Relaxed structures from a DFT study of interstitial Cl in WSe2 (P63/mmc)

They can include metastable forms and reference structures, such as a clean host or a free molecule. Learned potentials proposed many of the starting structures, and made any amorphous part.

A periodic cell (ClSe36W18, charge -1), relaxed in r2SCAN+rVV10:
55
Lattice="9.9001 0 0 4.95 8.5737 0 0 0 13.1509" pbc="T T T"
Se 1.727 1.001 1.845
Se 4.955 0.981 1.795
Se 8.181 0.996 1.847
Se 3.322 3.81 1.795
Se 6.585 3.807 1.794
Se 9.902 3.803 1.755
Se 4.949 6.593 1.85
Se 8.241 6.681 1.755
Se 11.56 6.679 1.756
W 9.9 1.908 3.444
W 8.249 4.765 3.422
W 11.545 4.763 3.422
W 6.601 7.623 3.445
W 9.895 7.622 3.422
W 13.19 7.618 3.448
W 3.326 1.925 3.497
W 6.573 1.928 3.498
W 4.953 4.731 3.5
Se 4.953 0.93 5.133
Se 1.651 0.957 5.113
Se 8.255 0.957 5.112
Se 3.276 3.832 5.134
Se 6.631 3.831 5.135
Se 9.902 3.823 5.083
Se 4.953 6.677 5.112
Se 8.258 6.67 5.082
Se 11.537 6.666 5.084
Se 9.897 1.896 8.033
Se 8.219 4.743 8.01
Se 11.573 4.742 8.01
Se 6.594 7.617 8.033
Se 9.896 7.644 8.011
Se 13.198 7.616 8.031
Se 3.312 1.908 8.06
Se 6.591 1.904 8.062
Se 4.948 4.751 8.062
W 9.897 3.842 9.645
W 8.277 6.646 9.646
W 11.523 6.648 9.646
W 1.66 0.956 9.696
W 4.954 0.952 9.722
W 8.249 0.95 9.7
W 3.305 3.811 9.722
W 6.6 3.809 9.722
W 4.95 6.666 9.7
Se 9.9 1.98 11.295
Se 11.528 4.764 11.349
Se 6.669 7.578 11.297
Se 9.895 7.593 11.349
Se 13.122 7.572 11.298
Se 3.29 1.895 11.388
Se 6.608 1.893 11.389
Se 4.947 4.771 11.389
Se 8.264 4.767 11.35
Cl 4.948 8.571 13.148

A periodic cell (ClSe36W18, charge +1), relaxed in r2SCAN+rVV10:
55
Lattice="9.9001 0 0 4.95 8.5737 0 0 0 13.1509" pbc="T T T"
Se 8.251 0.959 1.79
Se 6.6 3.812 1.79
Se 9.908 3.809 1.789
Se 4.957 6.667 1.79
Se 8.252 6.678 1.788
Se 11.548 6.668 1.787
Se 1.597 0.921 1.871
Se 5.002 0.927 1.857
Se 3.304 3.872 1.867
W 8.252 4.764 3.442
W 13.197 7.616 3.446
W 3.297 1.902 3.47
W 6.615 1.908 3.473
W 9.875 1.909 3.476
W 4.964 4.774 3.475
W 11.535 4.777 3.473
W 6.593 7.594 3.478
W 9.905 7.601 3.471
Se 8.248 0.94 5.122
Se 1.647 0.951 5.123
Se 4.955 0.952 5.121
Se 3.302 3.817 5.122
Se 6.62 3.82 5.117
Se 9.891 3.82 5.119
Se 4.939 6.674 5.125
Se 8.256 6.655 5.119
Se 11.562 6.677 5.122
Se 6.648 1.928 8.037
Se 9.852 1.917 8.035
Se 5 4.791 8.033
Se 11.5 4.793 8.027
Se 6.588 7.57 8.033
Se 9.905 7.564 8.03
Se 3.306 1.906 8.08
Se 8.255 4.766 8.133
Se 13.192 7.614 8.124
W 1.513 0.871 9.656
W 5.107 0.858 9.661
W 3.298 3.997 9.655
W 8.252 0.992 9.754
W 6.578 3.797 9.755
W 9.941 3.788 9.751
W 4.987 6.648 9.752
W 11.507 6.642 9.752
W 8.252 6.718 9.751
Se 3.31 1.913 10.859
Se 6.595 1.893 11.423
Se 9.909 1.885 11.418
Se 4.939 4.761 11.422
Se 8.256 4.765 11.394
Se 11.556 4.761 11.429
Se 6.589 7.633 11.419
Se 9.905 7.621 11.43
Se 13.192 7.611 11.394
Cl 3.249 1.92 12.943

A periodic cell (ClSe36W18, charge +1), relaxed in r2SCAN+rVV10:
55
Lattice="9.9001 0 0 4.95 8.5737 0 0 0 13.1509" pbc="T T T"
Se 1.589 0.994 1.768
Se 4.913 0.992 1.77
Se 8.203 1 1.781
Se 3.249 3.848 1.774
Se 6.554 3.826 1.819
Se 9.846 3.83 1.809
Se 4.906 6.705 1.767
Se 11.498 6.709 1.764
Se 8.19 6.731 2.052
W 3.247 1.92 3.427
W 4.899 4.801 3.442
W 11.487 4.802 3.439
W 13.149 7.638 3.423
W 6.533 1.933 3.454
W 9.864 1.941 3.451
W 8.198 4.733 3.515
W 6.473 7.698 3.488
W 9.916 7.692 3.482
Se 1.603 1.017 5.124
Se 4.897 1.009 5.124
Se 8.205 0.978 5.088
Se 3.246 3.837 5.079
Se 6.522 3.83 5.134
Se 9.88 3.832 5.134
Se 4.871 6.695 5.119
Se 8.201 6.723 5.12
Se 11.531 6.698 5.113
Se 6.585 1.875 8.044
Se 9.882 1.876 8.043
Se 6.551 7.641 8.029
Se 9.923 7.639 8.034
Se 3.284 1.914 8.088
Se 8.238 4.742 8.058
Se 4.9 4.77 8.051
Se 11.566 4.775 8.053
Se 13.19 7.628 8.101
W 8.238 6.758 9.645
W 1.616 0.952 9.72
W 4.957 0.951 9.725
W 8.239 0.98 9.746
W 6.501 3.764 9.681
W 9.98 3.756 9.688
W 4.956 6.661 9.734
W 11.534 6.664 9.736
W 3.288 3.834 9.75
Se 8.233 4.746 11.064
Se 3.282 1.893 11.389
Se 6.573 1.902 11.406
Se 9.897 1.894 11.411
Se 4.939 4.756 11.409
Se 11.535 4.76 11.412
Se 6.596 7.642 11.364
Se 9.879 7.633 11.366
Se 13.192 7.619 11.396
Cl 8.182 5.668 13.12

A periodic cell (ClSe36W18, charge +1), relaxed in r2SCAN+rVV10:
55
Lattice="9.9001 0 0 4.95 8.5737 0 0 0 13.1509" pbc="T T T"
Se 1.656 0.932 1.492
Se 4.947 0.936 1.473
Se 8.269 0.937 1.473
Se 3.287 3.795 1.478
Se 6.608 3.809 1.467
Se 9.933 3.799 1.477
Se 11.559 6.645 1.488
Se 4.966 6.674 1.471
Se 8.25 6.672 1.473
W 3.295 1.891 3.139
W 6.604 1.876 3.112
W 9.911 1.893 3.138
W 4.919 4.771 3.109
W 8.291 4.768 3.108
W 9.9 7.593 3.131
W 13.212 7.594 3.131
W 11.558 4.743 3.159
W 6.604 7.601 3.155
Se 6.609 3.874 4.665
Se 1.658 0.942 4.816
Se 4.939 0.915 4.758
Se 8.278 0.915 4.757
Se 3.317 3.796 4.814
Se 9.905 3.799 4.813
Se 4.951 6.655 4.81
Se 8.268 6.654 4.808
Se 11.561 6.662 4.809
Cl 6.621 2.364 6.781
Se 3.287 1.902 8.325
Se 9.881 1.908 8.327
Se 4.947 4.777 8.344
Se 9.874 7.637 8.323
Se 13.193 7.627 8.318
Se 8.219 4.78 8.352
Se 11.54 4.776 8.353
Se 6.577 7.621 8.356
Se 6.598 1.915 8.844
W 1.637 0.999 9.993
W 3.321 3.8 10
W 9.868 3.81 9.999
W 4.897 6.659 10.006
W 8.27 6.668 10.004
W 11.539 6.725 9.995
W 4.806 0.888 10.074
W 8.383 0.874 10.081
W 6.586 3.98 10.109
Se 11.542 4.778 11.622
Se 6.58 7.628 11.633
Se 3.242 1.923 11.706
Se 6.589 1.902 11.671
Se 9.932 1.934 11.709
Se 4.884 4.799 11.724
Se 8.287 4.802 11.719
Se 9.879 7.59 11.708
Se 13.188 7.579 11.716

A periodic cell (ClSe76W38, charge -1), relaxed in r2SCAN+rVV10:
115
Lattice="-11.5501 -8.5737 0 -13.2001 5.7158 0 -6.6001 0 -13.1509" pbc="T T T"
Se -24.756 -4.749 -11.466
Se -23.097 -1.897 -11.474
Se -19.795 -1.908 -11.467
Se -16.499 -1.91 -11.481
Se -13.183 -1.892 -11.48
Se -24.737 0.968 -11.465
Se -14.858 0.97 -11.48
Se -21.449 -4.772 -11.441
Se -18.148 -4.79 -11.444
Se -14.842 -4.773 -11.447
Se -26.41 -1.886 -11.441
Se -9.865 -1.88 -11.443
Se -21.432 0.967 -11.44
Se -18.164 0.967 -11.445
Se -11.531 0.974 -11.446
Se -16.527 3.836 -11.442
Se -16.433 -7.578 -11.331
Se -8.311 0.999 -11.33
Se -19.796 3.743 -11.328
W -26.4 -3.803 -9.79
W -23.1 -3.796 -9.8
W -19.795 -3.806 -9.791
W -16.495 -3.804 -9.798
W -13.195 -3.792 -9.806
W -21.45 -0.952 -9.801
W -18.139 -0.952 -9.806
W -24.739 -0.944 -9.8
W -14.847 -0.945 -9.824
W -11.546 -0.942 -9.797
W -23.095 1.916 -9.79
W -16.501 1.912 -9.796
W -13.207 1.91 -9.807
W -18.146 -6.654 -9.73
W -14.802 -6.634 -9.715
W -8.253 -0.948 -9.728
W -19.797 1.859 -9.713
W -9.942 1.939 -9.713
W -18.142 4.766 -9.727
Se -16.485 -1.895 -8.151
Se -13.204 -1.888 -8.151
Se -14.848 0.95 -8.151
Se -16.476 -7.601 -8.07
Se -11.551 -4.75 -8.142
Se -21.456 -4.71 -8.104
Se -18.141 -4.728 -8.113
Se -14.835 -4.707 -8.109
Se -26.353 -1.909 -8.107
Se -23.096 -1.897 -8.141
Se -19.79 -1.895 -8.145
Se -9.921 -1.905 -8.111
Se -21.479 0.926 -8.104
Se -18.113 0.923 -8.107
Se -11.594 0.949 -8.109
Se -8.263 0.972 -8.07
Se -19.798 3.794 -8.069
Se -16.475 3.801 -8.111
Se -13.197 3.812 -8.144
Se -11.553 -6.652 -5.082
Se -23.087 -3.83 -5.081
Se -14.874 4.743 -5.081
Se -18.153 -6.671 -5.006
Se -14.875 -6.659 -5.04
Se -19.757 -3.807 -5.042
Se -16.502 -3.808 -4.999
Se -13.237 -3.782 -5.044
Se -9.871 -3.785 -5.047
Se -21.429 -0.953 -5.04
Se -18.147 -0.97 -5
Se -14.865 -0.963 -5
Se -11.56 -0.963 -5.006
Se -8.255 -0.961 -5.01
Se -4.998 -0.949 -5.044
Se -16.515 1.849 -5.042
Se -19.799 1.892 -5.009
Se -13.209 1.87 -5.038
Se -9.894 1.851 -5.047
W -13.208 -7.625 -3.424
W -21.409 -4.798 -3.437
W -14.85 -4.77 -3.355
W -8.255 -4.774 -3.361
W -11.553 -4.717 -3.438
W -23.097 -1.91 -3.423
W -19.804 -1.917 -3.354
W -6.612 -1.914 -3.351
W -14.856 0.946 -3.353
W -11.555 0.947 -3.36
W -8.25 0.938 -3.35
W -4.95 0.944 -3.361
W -16.548 3.775 -3.436
W -13.205 3.796 -3.421
W -18.143 -4.768 -3.344
W -16.503 -1.913 -3.326
W -13.212 -1.906 -3.344
W -9.9 -1.906 -3.35
W -18.155 0.934 -3.345
Se -11.554 -6.601 -1.823
Se -23.039 -3.857 -1.821
Se -14.917 4.72 -1.82
Se -14.823 -6.695 -1.709
Se -19.819 -3.832 -1.705
Se -16.492 -3.828 -1.671
Se -13.186 -3.825 -1.706
Se -9.918 -3.825 -1.71
Se -6.613 -3.826 -1.686
Se -21.485 -0.978 -1.708
Se -18.167 -0.966 -1.671
Se -11.555 -0.95 -1.684
Se -8.253 -0.962 -1.677
Se -4.94 -0.972 -1.71
Se -14.851 -0.948 -1.67
Se -16.508 1.914 -1.704
Se -13.203 1.932 -1.707
Se -9.902 1.914 -1.71
Se -6.594 1.891 -1.685
Cl 0 0 0

A periodic cell (ClSe76W38, charge +1), relaxed in r2SCAN+rVV10:
115
Lattice="-11.5501 -8.5737 0 -13.2001 5.7158 0 -6.6001 0 -13.1509" pbc="T T T"
Se -16.515 -7.605 -11.483
Se -21.468 -4.759 -11.478
Se -24.763 -4.744 -11.492
Se -18.162 -4.746 -11.499
Se -14.84 -4.735 -11.472
Se -26.401 -1.878 -11.477
Se -19.833 -1.884 -11.477
Se -16.517 -1.881 -11.493
Se -18.192 0.979 -11.471
Se -14.863 0.966 -11.486
Se -11.566 0.955 -11.45
Se -8.263 0.955 -11.45
Se -16.521 3.829 -11.494
Se -23.116 -1.876 -11.449
Se -13.201 -1.894 -11.442
Se -21.479 0.949 -11.373
Se -24.752 0.953 -11.375
Se -19.831 3.821 -11.441
Se -9.915 -1.862 -11.127
W -14.863 -6.652 -9.821
W -18.164 -6.639 -9.817
W -26.418 -3.794 -9.829
W -23.119 -3.799 -9.815
W -19.809 -3.797 -9.827
W -16.516 -3.79 -9.832
W -13.217 -3.791 -9.763
W -24.775 -0.955 -9.765
W -21.458 -0.96 -9.764
W -18.171 -0.94 -9.822
W -14.871 -0.941 -9.814
W -19.815 1.922 -9.762
W -16.516 1.923 -9.828
W -13.215 1.931 -9.817
W -9.914 1.915 -9.797
W -18.161 4.775 -9.812
W -11.643 -0.895 -9.708
W -8.187 -0.894 -9.707
W -23.117 1.858 -9.66
Se -16.51 -7.597 -8.162
Se -21.458 -4.738 -8.158
Se -18.156 -4.735 -8.163
Se -16.525 -1.892 -8.165
Se -14.872 0.976 -8.163
Se -16.504 3.823 -8.164
Se -13.223 3.833 -8.162
Se -14.892 -4.754 -8.148
Se -11.608 -4.785 -8.062
Se -26.442 -1.91 -8.143
Se -23.117 -1.922 -8.12
Se -19.791 -1.915 -8.141
Se -13.27 -1.891 -8.089
Se -9.916 -1.862 -8.059
Se -21.425 0.926 -8.063
Se -18.141 0.955 -8.149
Se -11.581 1.024 -8.105
Se -8.243 1.027 -8.104
Se -19.759 3.823 -8.089
Se -18.154 -1.038 -5.057
Se -14.81 -1.035 -5.055
Se -4.977 -0.923 -5.099
Se -19.842 1.891 -5.07
Se -16.478 1.856 -5.096
Se -13.117 1.888 -5.071
Se -14.779 4.788 -5.101
Se -18.154 -6.662 -5.013
Se -14.827 -6.656 -5.033
Se -11.502 -6.666 -5.011
Se -23.052 -3.824 -5.004
Se -19.789 -3.845 -4.991
Se -16.486 -3.842 -4.996
Se -13.17 -3.838 -4.993
Se -9.893 -3.827 -4.991
Se -21.435 -0.981 -4.992
Se -11.521 -0.98 -4.99
Se -8.254 -0.959 -5.005
Se -9.867 1.888 -4.99
W -18.225 0.88 -3.454
W -14.734 0.881 -3.453
W -16.478 3.875 -3.51
W -13.167 -7.624 -3.389
W -16.481 -1.918 -3.36
W -6.576 -1.927 -3.392
W -4.938 0.955 -3.389
W -13.181 3.786 -3.392
W -21.428 -4.789 -3.321
W -18.137 -4.781 -3.327
W -14.825 -4.779 -3.338
W -11.527 -4.784 -3.324
W -8.236 -4.777 -3.342
W -23.082 -1.925 -3.333
W -19.779 -1.941 -3.337
W -13.18 -1.937 -3.338
W -9.878 -1.928 -3.325
W -11.521 0.939 -3.341
W -8.222 0.937 -3.331
Se -16.478 1.867 -2.086
Se -4.909 -0.955 -1.78
Se -14.848 4.757 -1.778
Se -14.828 -6.702 -1.706
Se -11.543 -6.7 -1.675
Se -23.107 -3.844 -1.683
Se -19.783 -3.832 -1.654
Se -16.477 -3.818 -1.677
Se -13.182 -3.835 -1.661
Se -9.875 -3.833 -1.659
Se -6.566 -3.826 -1.713
Se -21.429 -0.973 -1.672
Se -18.131 -0.96 -1.703
Se -14.828 -0.961 -1.704
Se -11.531 -0.97 -1.669
Se -8.2 -0.984 -1.684
Se -13.191 1.889 -1.713
Se -9.876 1.876 -1.66
Se -6.56 1.88 -1.675
Cl -16.494 2.796 -0.042

A periodic cell (ClSe36W18, charge +1), relaxed in HSE06:
55
Lattice="9.9001 0 0 4.95 8.5737 0 0 0 13.1509" pbc="T T T"
Se 1.589 0.994 1.787
Se 4.914 0.991 1.788
Se 8.203 1.001 1.8
Se 3.248 3.849 1.793
Se 6.555 3.83 1.828
Se 9.844 3.831 1.823
Se 4.904 6.706 1.785
Se 11.499 6.709 1.782
Se 8.192 6.723 2.045
W 3.246 1.919 3.432
W 4.898 4.799 3.444
W 11.484 4.802 3.442
W 13.147 7.639 3.427
W 6.532 1.935 3.456
W 9.863 1.941 3.455
W 8.195 4.733 3.519
W 6.476 7.694 3.487
W 9.909 7.687 3.482
Se 1.604 1.016 5.114
Se 4.898 1.009 5.111
Se 8.204 0.979 5.078
Se 3.246 3.839 5.068
Se 6.52 3.829 5.124
Se 9.88 3.832 5.125
Se 4.87 6.695 5.107
Se 8.2 6.723 5.106
Se 11.53 6.699 5.102
Se 6.549 7.641 8.038
Se 9.924 7.641 8.042
Se 3.282 1.913 8.099
Se 6.585 1.878 8.056
Se 9.882 1.875 8.054
Se 8.237 4.742 8.074
Se 4.9 4.769 8.064
Se 11.567 4.773 8.064
Se 13.19 7.627 8.111
W 8.239 6.758 9.641
W 1.616 0.949 9.718
W 4.958 0.952 9.72
W 8.24 0.98 9.742
W 3.289 3.833 9.746
W 6.507 3.769 9.686
W 9.977 3.76 9.687
W 4.958 6.661 9.731
W 11.533 6.665 9.732
Se 8.238 4.755 11.071
Se 3.281 1.891 11.37
Se 6.572 1.901 11.388
Se 9.897 1.894 11.392
Se 4.935 4.756 11.393
Se 11.535 4.76 11.393
Se 6.597 7.637 11.352
Se 9.876 7.633 11.351
Se 13.19 7.618 11.377
Cl 8.203 5.67 13.119

A periodic cell (ClSe36W18, charge -1), relaxed in HSE06:
55
Lattice="9.9001 0 0 4.95 8.5737 0 0 0 13.1509" pbc="T T T"
Se 4.955 0.981 1.816
Se 3.323 3.809 1.817
Se 6.585 3.807 1.816
Se 9.903 3.803 1.776
Se 8.241 6.681 1.776
Se 11.559 6.679 1.777
Se 1.723 0.999 1.855
Se 8.185 0.993 1.857
Se 4.949 6.598 1.86
W 9.899 1.907 3.448
W 8.249 4.764 3.428
W 11.543 4.762 3.429
W 6.6 7.623 3.448
W 9.894 7.62 3.429
W 3.322 1.923 3.502
W 6.575 1.926 3.503
W 4.952 4.734 3.505
W 13.188 7.617 3.452
Se 4.954 0.928 5.123
Se 1.65 0.957 5.103
Se 8.257 0.956 5.102
Se 3.276 3.833 5.124
Se 6.632 3.832 5.125
Se 9.902 3.822 5.073
Se 4.953 6.679 5.102
Se 8.258 6.67 5.073
Se 11.537 6.666 5.075
Se 9.897 1.895 8.042
Se 8.218 4.742 8.019
Se 11.574 4.741 8.02
Se 6.593 7.617 8.042
Se 9.896 7.645 8.021
Se 13.199 7.617 8.041
Se 3.312 1.908 8.069
Se 6.592 1.904 8.071
Se 4.948 4.752 8.071
W 9.898 3.84 9.64
W 8.275 6.648 9.641
W 11.527 6.65 9.642
W 1.661 0.957 9.692
W 4.956 0.953 9.716
W 8.25 0.951 9.696
W 3.307 3.812 9.715
W 6.601 3.809 9.716
W 4.951 6.667 9.697
Se 9.9 1.975 11.285
Se 8.265 4.767 11.328
Se 11.527 4.765 11.328
Se 6.665 7.581 11.287
Se 9.895 7.592 11.328
Se 13.126 7.575 11.289
Se 3.291 1.895 11.367
Se 6.608 1.892 11.368
Se 4.947 4.771 11.368
Cl 4.949 8.572 13.148

A periodic cell (ClSe36W18, charge +1), relaxed in DD-RSH-CAM:
55
Lattice="9.9001 0 0 4.95 8.5737 0 0 0 13.1509" pbc="T T T"
Se 1.589 0.995 1.779
Se 4.915 0.992 1.78
Se 8.204 1.002 1.792
Se 3.248 3.849 1.786
Se 6.555 3.829 1.822
Se 9.844 3.831 1.817
Se 4.904 6.706 1.777
Se 11.5 6.71 1.775
Se 8.193 6.723 2.044
W 3.246 1.918 3.428
W 4.897 4.798 3.441
W 11.484 4.802 3.439
W 13.147 7.639 3.424
W 6.532 1.935 3.453
W 9.863 1.941 3.452
W 8.195 4.732 3.518
W 6.475 7.695 3.484
W 9.91 7.688 3.479
Se 1.604 1.017 5.115
Se 4.898 1.01 5.112
Se 8.205 0.979 5.079
Se 3.246 3.838 5.069
Se 6.52 3.829 5.125
Se 9.881 3.832 5.126
Se 4.87 6.694 5.108
Se 8.201 6.724 5.107
Se 11.531 6.699 5.103
Se 6.548 7.641 8.037
Se 9.924 7.641 8.041
Se 3.282 1.912 8.098
Se 6.585 1.877 8.055
Se 9.882 1.874 8.053
Se 8.237 4.741 8.073
Se 4.899 4.769 8.063
Se 11.567 4.773 8.063
Se 13.19 7.627 8.11
W 8.239 6.759 9.643
W 1.616 0.95 9.721
W 4.958 0.953 9.723
W 8.24 0.981 9.745
W 3.288 3.832 9.75
W 6.507 3.768 9.689
W 9.977 3.76 9.69
W 4.958 6.661 9.735
W 11.533 6.665 9.736
Se 8.238 4.755 11.072
Se 3.28 1.89 11.378
Se 6.571 1.9 11.396
Se 9.897 1.893 11.4
Se 4.935 4.755 11.4
Se 11.535 4.759 11.4
Se 6.597 7.637 11.359
Se 9.876 7.633 11.357
Se 13.19 7.618 11.384
Cl 8.203 5.671 13.12

A periodic cell (ClSe36W18, charge -1), relaxed in DD-RSH-CAM:
55
Lattice="9.9001 0 0 4.95 8.5737 0 0 0 13.1509" pbc="T T T"
Se 1.724 0.999 1.849
Se 4.955 0.982 1.809
Se 3.323 3.809 1.81
Se 6.585 3.807 1.809
Se 9.903 3.803 1.769
Se 8.242 6.681 1.769
Se 11.559 6.679 1.77
Se 8.185 0.994 1.851
Se 4.949 6.597 1.855
W 9.899 1.907 3.445
W 8.249 4.764 3.425
W 11.543 4.762 3.425
W 6.6 7.622 3.445
W 9.894 7.62 3.425
W 13.188 7.616 3.45
W 3.323 1.923 3.499
W 6.574 1.926 3.501
W 4.952 4.733 3.503
Se 4.954 0.928 5.124
Se 1.651 0.957 5.103
Se 8.257 0.957 5.103
Se 3.275 3.833 5.125
Se 6.632 3.832 5.126
Se 9.902 3.822 5.074
Se 4.953 6.679 5.103
Se 8.258 6.67 5.073
Se 11.537 6.666 5.075
Se 9.896 1.894 8.041
Se 8.217 4.742 8.018
Se 11.574 4.74 8.019
Se 6.593 7.617 8.041
Se 9.895 7.645 8.02
Se 13.199 7.617 8.041
Se 3.312 1.908 8.069
Se 6.591 1.904 8.071
Se 4.948 4.752 8.07
W 9.898 3.84 9.642
W 8.275 6.648 9.644
W 11.527 6.65 9.644
W 1.662 0.957 9.695
W 4.956 0.953 9.719
W 8.25 0.951 9.699
W 3.307 3.812 9.719
W 6.601 3.809 9.72
W 4.951 6.667 9.699
Se 9.9 1.976 11.29
Se 8.265 4.767 11.335
Se 11.526 4.764 11.335
Se 6.665 7.58 11.293
Se 9.895 7.592 11.335
Se 13.125 7.574 11.295
Se 3.29 1.895 11.374
Se 6.608 1.892 11.375
Se 4.947 4.771 11.375
Cl 4.949 8.572 13.148
